Relaxed structures: Ca2PdCd

Films of Ca2PdCd with (010) faces were cut to different thicknesses. Each has the bulk's composition, and bare surfaces. Indices refer to the conventional cell of the ordered crystal (Amm2). The in-plane lattice was held at the bulk's, and all atoms relaxed.

The (010) surface of Ca2PdCd (Amm2), 4.2 Å film, relaxed in PBE (GPAW):
8
Lattice="11.3585 0 0 0 4.5852 0 0 0 15.0756" pbc="T T F"
Ca 7.308 0 6.051
Cd 10.938 0 6.52
Ca 3.659 2.293 6.736
Pd 0.812 2.293 7.483
Pd 6.492 2.293 7.592
Ca 9.338 2.293 8.34
Cd 5.259 0 8.556
Ca 1.629 0 9.024

The (010) surface of Ca2PdCd (Amm2), 6.2 Å film, relaxed in PBE (GPAW):
12
Lattice="11.3585 0 0 0 4.5852 0 0 0 17.1512" pbc="T T F"
Cd 10.802 0 6.091
Ca 3.721 2.293 6.598
Ca 7.377 0 6.746
Pd 0.825 2.293 6.865
Ca 1.527 0 8.576
Cd 4.812 0 8.576
Pd 6.543 2.293 8.576
Ca 9.82 2.293 8.576
Pd 0.825 2.293 10.286
Ca 7.377 0 10.405
Ca 3.721 2.293 10.553
Cd 10.802 0 11.06

The (010) surface of Ca2PdCd (Amm2), 8.3 Å film, relaxed in PBE (GPAW):
16
Lattice="11.3585 0 0 0 4.5852 0 0 0 19.2267" pbc="T T F"
Cd 10.841 0 6.332
Ca 3.714 2.293 6.528
Ca 7.38 0 6.601
Pd 0.88 2.293 7.013
Pd 6.461 2.293 8.277
Cd 4.805 0 8.382
Ca 9.777 2.293 8.586
Ca 1.575 0 8.819
Ca 7.255 0 10.408
Ca 4.098 2.293 10.641
Cd 10.484 0 10.844
Pd 0.782 2.293 10.949
Pd 6.56 2.293 12.214
Ca 1.701 0 12.626
Ca 9.394 2.293 12.699
Cd 5.161 0 12.895
